Crystal record: Rb3VO3 (P21/c)

The starting structure is that of Rb3MnO3 (P21/c), with Mn replaced by V.

Method
VASP relaxed the atoms and the lattice in PBE+U, with PBE PAW potentials (O, V_pv, Rb_sv), a 520 eV cutoff, Gaussian smearing of 0.05 eV, U = 3.25 eV on V d and 3×2×3 k-points along the computed cell's own vectors. r2SCAN was run once at that geometry, with no U, from the same starting spins. The spins are collinear and spin–orbit coupling is left out, so no moment has an orbital part. An atom's moment is the part within a sphere round it, so the atoms' moments needn't add up to the cell's. In a test, such moments on V to Ni lay typically 0.2 to 0.4 μB from measured ordered moments. In a test, a search of spin orders like the one below ended with antiparallel spins for three in four known antiferromagnets, and with parallel ones for seven in eight ferromagnets.

Computing times, on virtual CPUs of a shared Intel Xeon server
Method | k-points | Work | Runs | Total CPU time
PBE+U (VASP) | 3×2×3 | 1 cell of 28 atoms, relaxed | 7 | 7.2 h
r2SCAN (VASP) | 3×2×3 | 1 cell of 28 atoms, fixed geometry | 1 | 1.9 h
A total includes any relaxation, mostly from another method's geometry, and further runs for band edges, spin states, other properties or references, whose cells and meshes can differ.

The PBE+U formation energy is against the pure elements, each relaxed by the same method but with no U on V. It includes the fitted corrections of Wang et al. (2021) that the Materials Project uses: −0.687 eV for each O and −1.700 eV for each V. In a test on known compounds, such values lay typically 0.05 eV per atom from measured enthalpies, and over 0.18 in one case of ten. It doesn't show whether the crystal is stable against other compounds.

Results
Property | Method and value
Net spin moment of the 28-atom cell | PBE+U gives 0.00 μB, r2SCAN gives 0.00 μB
Formation energy | PBE+U gives −1.840 eV/atom
Volume | PBE+U gives 21.70 Å³ per atom

In PBE+U the state given has antiparallel spins that cancel, and a gap at the computed k-points. Its spins started with sizes of 3 μB on V. The crystal was first relaxed from a start with parallel spins, and two other patterns of signs were then tried at that geometry. The lower lay 14 meV per atom of V below the first state, so it was relaxed in its turn and is the one given. The first had parallel spins, with a net moment of 8.00 μB for this cell. An order that wasn't tried may lie lower. The relaxation kept the symmetry of the atoms and their starting spins. Any distortions of under 0.02 Å were then averaged out.

Structure
The crystal is monoclinic (P21/c). Its 28-atom cell in extended XYZ format, in Å:
28
Lattice="7.0811 0 -0.0991 0 11.8545 0 -1.1593 0 7.2547" pbc="T T T"
O 4.277 7.319 5.856
O 1.065 1.392 4.926
O 1.644 4.535 1.299
O 4.857 10.462 2.229
O 2.554 0.578 0.704
O 3.947 6.506 2.824
O 1.974 5.349 4.332
O 3.368 11.276 6.451
O 4.839 4.353 5.368
O 1.083 7.502 1.788
O 0.503 10.28 5.415
O 5.419 1.574 1.741
V 1.467 11.78 6.056
V 3.875 5.852 4.727
V 4.455 0.075 1.1
V 2.047 6.002 2.428
Rb 3.424 8.648 0.511
Rb 2.498 3.207 6.644
Rb 2.844 9.134 4.139
Rb 3.078 2.721 3.017
Rb -0.27 3.479 3.636
Rb 0.31 2.448 0.008
Rb 6.191 8.375 3.52
Rb 5.612 9.407 7.147
Rb 5.219 0.17 4.573
Rb 5.799 5.758 0.945
Rb 0.123 6.097 6.21
Rb 0.703 11.685 2.583

Spin moments in μB, in the same order of atoms:
PBE+U: 0.02 −0.02 −0.02 0.02 0.00 0.00 0.00 0.00 0.02 −0.02 −0.02 0.02 1.79 −1.79 −1.79 1.79 0.00 0.00 0.00 0.00 0.00 0.00 0.00 0.00 0.00 0.00 0.00 0.00
r2SCAN: 0.01 −0.01 −0.01 0.01 0.00 0.00 0.00 0.00 0.01 −0.01 −0.01 0.01 1.65 −1.65 −1.65 1.65 0.00 0.00 0.00 0.00 0.00 0.00 0.00 0.00 0.00 0.00 0.00 0.00